MnCoNiSe3 (P21/m)

The starting structure is a calculated one from the Open Quantum Materials Database.

The geometry is from r2SCAN+rVV10 (our DFT code, 500 eV cutoff) under symmetry constraints.

Computing times, on virtual CPUs of a shared AMD EPYC server
Method | k-points | One run
r2SCAN+rVV10 (our DFT code) | 5×10×4 | 93 s on 4 CPUs
r2SCAN+rVV10 (VASP) | 5×10×4 | not given
r2SCAN (our DFT code) | 5×10×4 | 1.8 min on 2 CPUs
HSE06 (VASP) | 3×5×2 | not given
PBEsol+DMFT (w2dynamics) | 10×6×4 | not given
One run is the wall time to compute the 12-atom cell from scratch, at fixed geometry with those k-points, plus any analysis of its bands, orbitals and charges, which differs between methods. DMFT's k-points and times are for primitive cells, which can have fewer atoms, and one run covers its bands and all the iterations of its loop.

{"space_group": "P21/m (No. 11)", "abc_angstrom": [6.919, 3.511, 9.378], "angles": [90, 101.38, 90], "sites": [["Mn", "2e", 0.779, 0.25, 0.2948], ["Co", "2e", 0.5987, 0.75, 0.0899], ["Ni", "2e", 0.0525, 0.75, 0.4195], ["Se", "2e", 0.4165, 0.25, 0.163], ["Se", "2e", 0.271, 0.25, 0.5016], ["Se", "2e", 0.0506, 0.25, 0.8321]]}

r2SCAN+rVV10 tends to overstate a metal's moments. Bulk MnCoNiSe3 was computed with parallel spins. At its relaxed geometry under rVV10, the lower of two antiparallel starts ends about 65 meV per magnetic atom higher, and no other order was tried. That test may not hold for r2SCAN+rVV10, which finds much larger moments. The hybrid HSEsol in our DFT code has no result, as its electronic state failed the program's own checks. The hybrid HSE06 in our DFT code has no result, as its electronic state failed the program's own checks. Dynamical mean-field theory (PBEsol+DMFT in w2dynamics; U = 7.3 eV and J = 0.88 eV on Co d; U = 6 eV and J = 0.76 eV on Mn d; U = 8.5 eV and J = 0.93 eV on Ni d; a static U of 3 eV on Se p) describes the paramagnet at 600 K. Such results depend on U and J, and some true Mott insulators stay metals. The paramagnet is a metal whose carriers scatter off the localised d electrons of Mn, so no mass enhancement is given. It has unscreened d moments of up to 3.4 μB.